Relaxed structures: Mg3Zn2O5

In Mg3Zn2O5, every Mg atom was replaced by Cd or Sn. Each began in the structure of Mg3Zn2O5, and the atoms and the lattice relaxed within its symmetry.

Cd3Zn2O5 (I4/mmm), unstable to distortion according to a learned potential, relaxed in PBEsol:
{"group": "I4/mmm", "cell": {"a": 3.244, "c": 22.355}, "sites": [["Cd", "2b", 0, 0, 0.5], ["Cd", "4e", 0, 0, 0.1066], ["O", "2a", 0, 0, 0], ["O", "4e", 0, 0, 0.2069], ["O", "4e", 0, 0, 0.39], ["Zn", "4e", 0, 0, 0.2955]]}

Cd3Zn2O5 (I4/mmm), held on the lattice of Mg3Zn2O5, relaxed in PBEsol:
{"group": "I4/mmm", "cell": {"a": 2.997, "c": 21.169}, "sites": [["Cd", "2b", 0, 0, 0.5], ["Cd", "4e", 0, 0, 0.1046], ["O", "2a", 0, 0, 0], ["O", "4e", 0, 0, 0.206], ["O", "4e", 0, 0, 0.3916], ["Zn", "4e", 0, 0, 0.2967]]}
